Relaxed structures: TiCuSb

Films of TiCuSb were cut with (10-10) or (11-20) faces. Each has the bulk's composition, and bare surfaces. Indices refer to the conventional cell of the ordered crystal (P63/mmc). The in-plane lattice was held at the bulk's, and all atoms relaxed.

The (10-10) surface of TiCuSb (P63/mmc), 7.8 Å film, relaxed in PBE (VASP):
12
Lattice="4.5243 0 0 0 5.7842 0 0 0 19.528" pbc="T T F"
Sb 0 1.404 6.487
Cu 0 4.296 6.581
Ti 2.262 2.854 7.892
Ti 2.262 5.738 7.892
Cu 0 1.404 9.077
Sb 0 4.296 9.104
Sb 2.262 1.404 10.424
Cu 2.262 4.296 10.451
Ti 0 2.846 11.636
Ti 0 5.746 11.636
Cu 2.262 1.404 12.947
Sb 2.262 4.296 13.041

The (11-20) surface of TiCuSb (P63/mmc), 9.0 Å film, relaxed in PBE (VASP):
24
Lattice="5.7842 0 0 0 7.8364 0 0 0 19.7841" pbc="T T F"
Sb 4.296 1.432 6.219
Sb 1.404 6.404 6.219
Cu 1.404 1.417 6.416
Cu 4.296 6.42 6.416
Ti 2.85 3.918 6.836
Ti 5.742 3.918 6.836
Ti 2.85 0 8.513
Ti 5.742 0 8.513
Cu 4.296 2.493 8.655
Cu 1.404 5.344 8.655
Sb 1.404 2.598 8.89
Sb 4.296 5.238 8.89
Sb 4.296 1.32 10.894
Sb 1.404 6.517 10.894
Cu 1.404 1.426 11.129
Cu 4.296 6.411 11.129
Ti 2.85 3.918 11.272
Ti 5.742 3.918 11.272
Ti 2.85 0 12.948
Ti 5.742 0 12.948
Cu 4.296 2.502 13.368
Cu 1.404 5.335 13.368
Sb 1.404 2.486 13.565
Sb 4.296 5.351 13.565
